Relaxed structures: InAl4P3As2

In InAl4P3As2, every Al atom was replaced by B or Ga. Each began in the structure of InAl4P3As2, and the atoms and the lattice relaxed within its symmetry.

InAl4P3As2 (Imm2), relaxed in r2SCAN+D4 (our DFT code):
{"group": "Imm2", "cell": {"a": 3.974, "b": 19.865, "c": 5.625}, "sites": [["Al", "4d", 0, 0.1995, 0.9896], ["Al", "4d", 0, 0.3997, 0.0069], ["As", "4d", 0, 0.3014, 0.7431], ["In", "2a", 0, 0, 0.0066], ["P", "2b", 0, 0.5, 0.7832], ["P", "4d", 0, 0.1039, 0.7405]]}

InB4P3As2 (Imm2), relaxed in PBEsol (VASP):
{"group": "Imm2", "cell": {"a": 3.396, "b": 17.328, "c": 4.951}, "sites": [["As", "4d", 0, 0.3021, 0.729], ["B", "4d", 0, 0.2042, 0.9795], ["B", "4d", 0, 0.3946, 0.0116], ["In", "2a", 0, 0, 0.0027], ["P", "2b", 0, 0.5, 0.8536], ["P", "4d", 0, 0.118, 0.7268]]}

InB4P3As2 (Imm2), relaxed in r2SCAN (our DFT code):
{"group": "Imm2", "cell": {"a": 3.418, "b": 17.396, "c": 4.966}, "sites": [["As", "4d", 0, 0.3019, 0.2709], ["B", "4d", 0, 0.204, 0.0204], ["B", "4d", 0, 0.3945, 0.9887], ["In", "2a", 0, 0, 0.996], ["P", "2b", 0, 0.5, 0.149], ["P", "4d", 0, 0.1177, 0.2725]]}

InB4P3As2 (Imm2), relaxed in r2SCAN+D4 (our DFT code):
{"group": "Imm2", "cell": {"a": 3.405, "b": 17.339, "c": 4.949}, "sites": [["As", "4d", 0, 0.3019, 0.2708], ["B", "4d", 0, 0.2041, 0.0201], ["B", "4d", 0, 0.3944, 0.9889], ["In", "2a", 0, 0, 0.9965], ["P", "2b", 0, 0.5, 0.1487], ["P", "4d", 0, 0.1178, 0.2726]]}

InGa4P3As2 (Imm2), relaxed in r2SCAN+D4 (our DFT code):
{"group": "Imm2", "cell": {"a": 3.959, "b": 19.808, "c": 5.614}, "sites": [["As", "4d", 0, 0.3014, 0.2575], ["Ga", "4d", 0, 0.1996, 0.0112], ["Ga", "4d", 0, 0.3996, 0.9929], ["In", "2a", 0, 0, 0.993], ["P", "2b", 0, 0.5, 0.2165], ["P", "4d", 0, 0.1039, 0.2586]]}

InGa4P3As2 (Imm2), held on the lattice of InAl4P3As2, relaxed in HSE06 (our DFT code):
{"group": "Imm2", "cell": {"a": 3.987, "b": 19.925, "c": 5.642}, "sites": [["As", "4d", 0, 0.3014, 0.7427], ["Ga", "4d", 0, 0.1993, 0.9887], ["Ga", "4d", 0, 0.3998, 0.0072], ["In", "2a", 0, 0, 0.0075], ["P", "2b", 0, 0.5, 0.7818], ["P", "4d", 0, 0.1035, 0.7417]]}

InGa4P3As2 (Imm2), held on the lattice of InAl4P3As2, relaxed in PBEsol (VASP):
{"group": "Imm2", "cell": {"a": 3.984, "b": 19.901, "c": 5.632}, "sites": [["As", "4d", 0, 0.3015, 0.7426], ["Ga", "4d", 0, 0.1993, 0.9884], ["Ga", "4d", 0, 0.3999, 0.0075], ["In", "2a", 0, 0, 0.0077], ["P", "2b", 0, 0.5, 0.7826], ["P", "4d", 0, 0.1035, 0.7414]]}

InGa4P3As2 (Imm2), held on the lattice of InAl4P3As2, relaxed in r2SCAN (our DFT code):
{"group": "Imm2", "cell": {"a": 3.987, "b": 19.928, "c": 5.643}, "sites": [["As", "4d", 0, 0.3014, 0.2575], ["Ga", "4d", 0, 0.1995, 0.0113], ["Ga", "4d", 0, 0.3996, 0.9929], ["In", "2a", 0, 0, 0.9926], ["P", "2b", 0, 0.5, 0.2167], ["P", "4d", 0, 0.1038, 0.2586]]}

InGa4P3As2 (Imm2), held on the lattice of InAl4P3As2, relaxed in r2SCAN+D4 (our DFT code):
{"group": "Imm2", "cell": {"a": 3.974, "b": 19.865, "c": 5.625}, "sites": [["As", "4d", 0, 0.3014, 0.2575], ["Ga", "4d", 0, 0.1995, 0.0112], ["Ga", "4d", 0, 0.3996, 0.9929], ["In", "2a", 0, 0, 0.9928], ["P", "2b", 0, 0.5, 0.2167], ["P", "4d", 0, 0.1039, 0.2587]]}
